Computed properties of TaNbCo4Al2 (P4/mmm)

TaNbCo4Al2 was modelled from NbCo2Al (Fm-3m) by replacing 50% of the Nb by Ta in an ordered pattern.

We optimised the atoms and lattice with plane-wave PBEsol in VASP, keeping the symmetry. We then ran the hybrid HSE06 (VASP) on the result. For comparison we relaxed it with the machine-learned potential SevenNet-l3i5.

Computing times, on virtual CPUs of a shared Intel Xeon server
Method | k-points | One run
PBEsol (VASP) | 9×9×7 | not given
OFR2 (VASP) | 9×9×7 | not given
TPSS (VASP) | 9×9×7 | not given
HSE06 (VASP) | 8×8×6 | not given
SevenNet-l3i5 | n/a | under 1 s on 1 CPU
PBEsol+DMFT (w2dynamics) | 10×10×8 | 15 min on 8 CPUs
One run is the wall time to compute the 8-atom cell from scratch, at fixed geometry with those k-points, plus any analysis of its bands, orbitals and charges, which differs between methods. HSE06 (VASP) takes its exact exchange from every second k-point along each axis. DMFT's k-points and times are for primitive cells, which can have fewer atoms, and one run covers its bands and all the iterations of its loop.

The anisotropy is the energy with the spins across an axis, as a mean over such directions, less that with them along it. Here that axis is the crystal's main axis of symmetry. It is the spin-orbit part alone, with no dipolar or shape energy, for a perfectly ordered crystal at 0 K, from the magnetic force theorem on a finer k-mesh than the one listed (in the first method, 16×16×11). In tests on 17 metals, PBEsol gave the measured sign for 16, but came within a factor of two for only 10. HSE06 tends to make a metal's bands too wide and its moments too large, so a GGA is often nearer to measurement. The spins were started parallel, and another order may lie lower.

Formation energy (eV/atom): PBEsol gives −0.462, SevenNet-l3i5 gives −0.477
Spin moment per atom (μB): PBEsol gives 0.49, HSE06 gives 0.50
Volume per atom (Å³): PBEsol gives 12.76, SevenNet-l3i5 gives 13.28
Magnetocrystalline anisotropy (positive for an easy axis), in meV/atom: PBEsol gives 0.016

It has no band gap in PBEsol, and the states at the Fermi level are mainly Co d. It has none in HSE06 either. Dynamical mean-field theory (PBEsol+DMFT in w2dynamics; U = 7.3 eV and J = 0.88 eV on Co d; U = 3 eV and J = 0.48 eV on Nb d) describes the paramagnet at 600 K. Such results depend on U and J. The paramagnet is a metal whose quasiparticles are damped, so its mass enhancement is rough. It has a mass enhancement of 1.9 and no large unscreened d moment.

At 0 K, SevenNet-l3i5 finds it unstable, with imaginary vibration at the zone centre (down to 43i cm⁻¹).

The crystal is tetragonal (P4/mmm). Its primitive cell in extended XYZ format, in Å:
8
Lattice="2.945 -2.945 0 2.945 2.945 0 0 0 5.887" pbc="T T T"
Al 0 0 2.943
Al 2.945 0 0
Co 1.472 1.472 1.476
Co 1.472 -1.472 4.41
Co 1.472 1.472 4.41
Co 1.472 -1.472 1.476
Nb 0 0 0
Ta 2.945 0 2.943